Relaxed structures: DyHO2

In DyHO2, every Dy atom was replaced by Y, Gd or Lu. Each began in the structure of DyHO2, and the atoms and the lattice relaxed within its symmetry.

YHO2 (P21/m), relaxed in PBEsol:
{"group": "P2_1/m", "cell": {"a": 4.276, "b": 3.609, "c": 5.923, "beta": 108.93}, "sites": [["H", "2e", 0.4852, 0.25, 0.077], ["O", "2e", 0.2511, 0.25, 0.0611], ["O", "2e", 0.2661, 0.25, 0.551], ["Y", "2e", 0.1679, 0.75, 0.3109]]}

GdHO2 (P21/m), spin-polarized, relaxed in PBEsol:
{"group": "P2_1/m", "cell": {"a": 4.31, "b": 3.678, "c": 6.033, "beta": 108.62}, "sites": [["Gd", "2e", 0.1672, 0.75, 0.3095], ["H", "2e", 0.4857, 0.25, 0.074], ["O", "2e", 0.2542, 0.25, 0.0607], ["O", "2e", 0.2642, 0.25, 0.5472]]}

LuHO2 (P21/m), relaxed in PBEsol:
{"group": "P2_1/m", "cell": {"a": 4.229, "b": 3.519, "c": 5.801, "beta": 109.42}, "sites": [["H", "2e", 0.4876, 0.25, 0.0788], ["Lu", "2e", 0.1662, 0.75, 0.3116], ["O", "2e", 0.2502, 0.25, 0.0614], ["O", "2e", 0.2681, 0.25, 0.5545]]}

LuHO2 (P21/m), held on the lattice of DyHO2, relaxed in PBEsol:
{"group": "P2_1/m", "cell": {"a": 4.264, "b": 3.614, "c": 5.929, "beta": 108.61}, "sites": [["H", "2e", 0.4768, 0.25, 0.0737], ["Lu", "2e", 0.1679, 0.75, 0.3134], ["O", "2e", 0.243, 0.25, 0.0614], ["O", "2e", 0.2651, 0.25, 0.5489]]}
